Relaxed structures: BiSb3Se4Te2

In BiSb3Se4Te2, every Bi atom was replaced by Ga, As or In. Each began in the structure of BiSb3Se4Te2, and the atoms and the lattice relaxed within its symmetry.

BiSb3Se4Te2 (R3m), relaxed in r2SCAN+rVV10 (our DFT code):
{"group": "R3m", "cell": {"a": 4.148, "c": 59.094}, "sites": [["Bi", "3a", 0, 0, 0.2018], ["Sb", "3a", 0, 0, 0.299], ["Sb", "3a", 0, 0, 0.7017], ["Sb", "3a", 0, 0, 0.7973], ["Se", "3a", 0, 0, 0.1057], ["Se", "3a", 0, 0, 0.3935], ["Se", "3a", 0, 0, 0.6073], ["Se", "3a", 0, 0, 0.8948], ["Te", "3a", 0, 0, 0.0004], ["Te", "3a", 0, 0, 0.4985]]}

BiSb3Se4Te2 (R3m), relaxed in rVV10 (our DFT code):
{"group": "R3m", "cell": {"a": 4.251, "c": 58.451}, "sites": [["Bi", "3a", 0, 0, 0.2028], ["Sb", "3a", 0, 0, 0.2979], ["Sb", "3a", 0, 0, 0.7028], ["Sb", "3a", 0, 0, 0.7963], ["Se", "3a", 0, 0, 0.104], ["Se", "3a", 0, 0, 0.3952], ["Se", "3a", 0, 0, 0.6056], ["Se", "3a", 0, 0, 0.8964], ["Te", "3a", 0, 0, 0.0004], ["Te", "3a", 0, 0, 0.4986]]}

BiSb3Se4Te2 (R3m), relaxed in LDA (CP2K):
{"group": "R3m", "cell": {"a": 4.134, "c": 56.215}, "sites": [["Bi", "3a", 0, 0, 0.7969], ["Sb", "3a", 0, 0, 0.204], ["Sb", "3a", 0, 0, 0.2969], ["Sb", "3a", 0, 0, 0.7023], ["Se", "3a", 0, 0, 0.1023], ["Se", "3a", 0, 0, 0.3955], ["Se", "3a", 0, 0, 0.6036], ["Se", "3a", 0, 0, 0.8972], ["Te", "3a", 0, 0, 0.5016], ["Te", "3a", 0, 0, 0.9996]]}

GaSb3Se4Te2 (R3m), relaxed in r2SCAN+rVV10 (our DFT code):
{"group": "R3m", "cell": {"a": 4.04, "c": 58.15}, "sites": [["Ga", "3a", 0, 0, 0.7978], ["Sb", "3a", 0, 0, 0.1986], ["Sb", "3a", 0, 0, 0.2983], ["Sb", "3a", 0, 0, 0.7035], ["Se", "3a", 0, 0, 0.1114], ["Se", "3a", 0, 0, 0.3965], ["Se", "3a", 0, 0, 0.6051], ["Se", "3a", 0, 0, 0.8915], ["Te", "3a", 0, 0, 0.0008], ["Te", "3a", 0, 0, 0.4965]]}

GaSb3Se4Te2 (R3m), relaxed in rVV10 (our DFT code):
{"group": "R3m", "cell": {"a": 4.151, "c": 57.445}, "sites": [["Ga", "3a", 0, 0, 0.2036], ["Sb", "3a", 0, 0, 0.2954], ["Sb", "3a", 0, 0, 0.7028], ["Sb", "3a", 0, 0, 0.8003], ["Se", "3a", 0, 0, 0.1066], ["Se", "3a", 0, 0, 0.3966], ["Se", "3a", 0, 0, 0.6017], ["Se", "3a", 0, 0, 0.8907], ["Te", "3a", 0, 0, 0.5031], ["Te", "3a", 0, 0, 0.9992]]}

GaSb3Se4Te2 (R3m), relaxed in LDA (CP2K):
{"group": "R3m", "cell": {"a": 4.033, "c": 55.065}, "sites": [["Ga", "3a", 0, 0, 0.2036], ["Sb", "3a", 0, 0, 0.2949], ["Sb", "3a", 0, 0, 0.7033], ["Sb", "3a", 0, 0, 0.8002], ["Se", "3a", 0, 0, 0.1055], ["Se", "3a", 0, 0, 0.3982], ["Se", "3a", 0, 0, 0.6003], ["Se", "3a", 0, 0, 0.8912], ["Te", "3a", 0, 0, 0.5036], ["Te", "3a", 0, 0, 0.9993]]}

AsSb3Se4Te2 (R3m), relaxed in rVV10 (our DFT code):
{"group": "R3m", "cell": {"a": 4.164, "c": 57.755}, "sites": [["As", "3a", 0, 0, 0.7971], ["Sb", "3a", 0, 0, 0.2002], ["Sb", "3a", 0, 0, 0.2975], ["Sb", "3a", 0, 0, 0.7045], ["Se", "3a", 0, 0, 0.1072], ["Se", "3a", 0, 0, 0.398], ["Se", "3a", 0, 0, 0.6041], ["Se", "3a", 0, 0, 0.8939], ["Te", "3a", 0, 0, 0.0009], ["Te", "3a", 0, 0, 0.4965]]}

AsSb3Se4Te2 (R3m), relaxed in LDA (CP2K):
{"group": "R3m", "cell": {"a": 4.046, "c": 55.435}, "sites": [["As", "3a", 0, 0, 0.2032], ["Sb", "3a", 0, 0, 0.295], ["Sb", "3a", 0, 0, 0.7028], ["Sb", "3a", 0, 0, 0.7997], ["Se", "3a", 0, 0, 0.105], ["Se", "3a", 0, 0, 0.3972], ["Se", "3a", 0, 0, 0.6005], ["Se", "3a", 0, 0, 0.8937], ["Te", "3a", 0, 0, 0.5039], ["Te", "3a", 0, 0, 0.999]]}

InSb3Se4Te2 (R3m), relaxed in r2SCAN+rVV10 (our DFT code):
{"group": "R3m", "cell": {"a": 4.11, "c": 58.379}, "sites": [["In", "3a", 0, 0, 0.202], ["Sb", "3a", 0, 0, 0.2978], ["Sb", "3a", 0, 0, 0.7018], ["Sb", "3a", 0, 0, 0.7994], ["Se", "3a", 0, 0, 0.1073], ["Se", "3a", 0, 0, 0.3943], ["Se", "3a", 0, 0, 0.6056], ["Se", "3a", 0, 0, 0.8906], ["Te", "3a", 0, 0, 0], ["Te", "3a", 0, 0, 0.5011]]}

InSb3Se4Te2 (R3m), relaxed in rVV10 (our DFT code):
{"group": "R3m", "cell": {"a": 4.213, "c": 57.739}, "sites": [["In", "3a", 0, 0, 0.2031], ["Sb", "3a", 0, 0, 0.2967], ["Sb", "3a", 0, 0, 0.7029], ["Sb", "3a", 0, 0, 0.7983], ["Se", "3a", 0, 0, 0.1055], ["Se", "3a", 0, 0, 0.3961], ["Se", "3a", 0, 0, 0.6038], ["Se", "3a", 0, 0, 0.8925], ["Te", "3a", 0, 0, 0], ["Te", "3a", 0, 0, 0.5011]]}

InSb3Se4Te2 (R3m), relaxed in LDA (CP2K):
{"group": "R3m", "cell": {"a": 4.097, "c": 55.456}, "sites": [["In", "3a", 0, 0, 0.2031], ["Sb", "3a", 0, 0, 0.2966], ["Sb", "3a", 0, 0, 0.7034], ["Sb", "3a", 0, 0, 0.798], ["Se", "3a", 0, 0, 0.1042], ["Se", "3a", 0, 0, 0.3976], ["Se", "3a", 0, 0, 0.6028], ["Se", "3a", 0, 0, 0.893], ["Te", "3a", 0, 0, 0.0003], ["Te", "3a", 0, 0, 0.5011]]}

InSb3Se4Te2 (R3m), held on the lattice of BiSb3Se4Te2, relaxed in r2SCAN+rVV10 (our DFT code):
{"group": "R3m", "cell": {"a": 4.146, "c": 59.147}, "sites": [["In", "3a", 0, 0, 0.2015], ["Sb", "3a", 0, 0, 0.2983], ["Sb", "3a", 0, 0, 0.7014], ["Sb", "3a", 0, 0, 0.7998], ["Se", "3a", 0, 0, 0.1083], ["Se", "3a", 0, 0, 0.3934], ["Se", "3a", 0, 0, 0.6066], ["Se", "3a", 0, 0, 0.8896], ["Te", "3a", 0, 0, 0], ["Te", "3a", 0, 0, 0.501]]}

InSb3Se4Te2 (R3m), held on the lattice of BiSb3Se4Te2, relaxed in rVV10 (our DFT code):
{"group": "R3m", "cell": {"a": 4.249, "c": 58.494}, "sites": [["In", "3a", 0, 0, 0.7973], ["Sb", "3a", 0, 0, 0.2015], ["Sb", "3a", 0, 0, 0.2973], ["Sb", "3a", 0, 0, 0.7028], ["Se", "3a", 0, 0, 0.1084], ["Se", "3a", 0, 0, 0.3952], ["Se", "3a", 0, 0, 0.6046], ["Se", "3a", 0, 0, 0.8938], ["Te", "3a", 0, 0, 0.4991], ["Te", "3a", 0, 0, 0.9999]]}

InSb3Se4Te2 (R3m), held on the lattice of BiSb3Se4Te2, relaxed in LDA (CP2K):
{"group": "R3m", "cell": {"a": 4.132, "c": 56.272}, "sites": [["In", "3a", 0, 0, 0.2024], ["Sb", "3a", 0, 0, 0.2973], ["Sb", "3a", 0, 0, 0.7033], ["Sb", "3a", 0, 0, 0.798], ["Se", "3a", 0, 0, 0.1049], ["Se", "3a", 0, 0, 0.3969], ["Se", "3a", 0, 0, 0.6041], ["Se", "3a", 0, 0, 0.8918], ["Te", "3a", 0, 0, 0.0005], ["Te", "3a", 0, 0, 0.5007]]}
